Computed properties of Ag2Te3 (R-3m)

The starting structure is a calculated one from the Alexandria database (agm003193164).

r2SCAN+D3(BJ): meta-GGA DFT (our DFT code), gave the structure
HSE06+D3(BJ): hybrid DFT (our DFT code), relaxed for itself
rVV10: plane-wave DFT (our DFT code), relaxed for itself
LDA+SOC: plane-wave DFT (GPAW), at the r2SCAN+D3(BJ) geometry

Computing times, on virtual CPUs of a shared AMD EPYC server
Method | k-points | One run
r2SCAN+D3(BJ) (our DFT code) | 11×11×11 | 69 s on 1 CPU
r2SCAN+D3(BJ) (VASP) | 11×11×11 | not given
rVV10 (our DFT code) | 11×11×11 | 60 s on 1 CPU
LDA+SOC (GPAW) | 11×11×11 | not given
r2SCAN+D3(BJ)-ATM+SOC (our DFT code) | 11×11×11 | 88 s on 2 CPUs
HSE06+D3(BJ) (our DFT code) | 9×9×9 | 36 s on 12 CPUs
RPA@r2SCAN (VASP) | n/a | not given
One run is the wall time to compute the 5-atom cell from scratch, at fixed geometry with those k-points, plus any analysis of its bands, orbitals and charges, which differs between methods. The RPA's time for a cell covers about twenty starts of its program, on the primitive cell and several k-meshes, which count as one run.

A machine-learned potential finds that this structure, once disturbed, distorts and gains at least 8 meV per atom. HSE06+D3(BJ) (our DFT code): In tests on layered crystals, this functional made a layer's own lattice about 1% too small, and put the layers about 3% too close. HSE06+D3(BJ) tends to make a metal's bands too wide and its moments too large, so a GGA is often nearer to measurement. The density of states is a broadened average over interpolated bands, and can be 20% or more from the value at the Fermi level itself.

The crystal is trigonal (R-3m). Its primitive cell in POSCAR format:
Ag2Te3
1.0
4.166 0 0
-2.083 -3.6078 0
0 2.4052 -8.4228
Ag Te
2 3
Direct
0.6018 0.2036 0.8055
0.3982 0.7964 0.1945
0 0 0
0.7923 0.5846 0.377
0.2077 0.4154 0.623

At 0 K, rVV10 finds a vibration that is very soft or unstable. The RPA's numerical error is about 5 meV per atom in a crystal with a clear gap and 15 in one without, or at times three times that, so it doesn't resolve smaller differences. In RPA@r2SCAN (VASP), at the r2SCAN+D3(BJ) geometry, this crystal's formation energy from the elements is 0.068 eV/atom.

Property | Method and value
Formation energy (eV/atom) | r2SCAN+D3(BJ) gives 0.015, HSE06+D3(BJ) gives 0.034, rVV10 gives 0.032
Volume per atom (Å³) | r2SCAN+D3(BJ) gives 25.32, HSE06+D3(BJ) gives 24.12, rVV10 gives 27.08
Density of states at E_F (states/eV per atom) | r2SCAN+D3(BJ) gives 0.52, HSE06+D3(BJ) gives 0.42, rVV10 gives 0.61, LDA+SOC gives 0.59
Highest phonon at Γ (cm⁻¹) | HSE06+D3(BJ) gives 142, rVV10 gives 118

It has no band gap in r2SCAN+D3(BJ), and the states at the Fermi level are mainly Te p. It has none in HSE06+D3(BJ) either.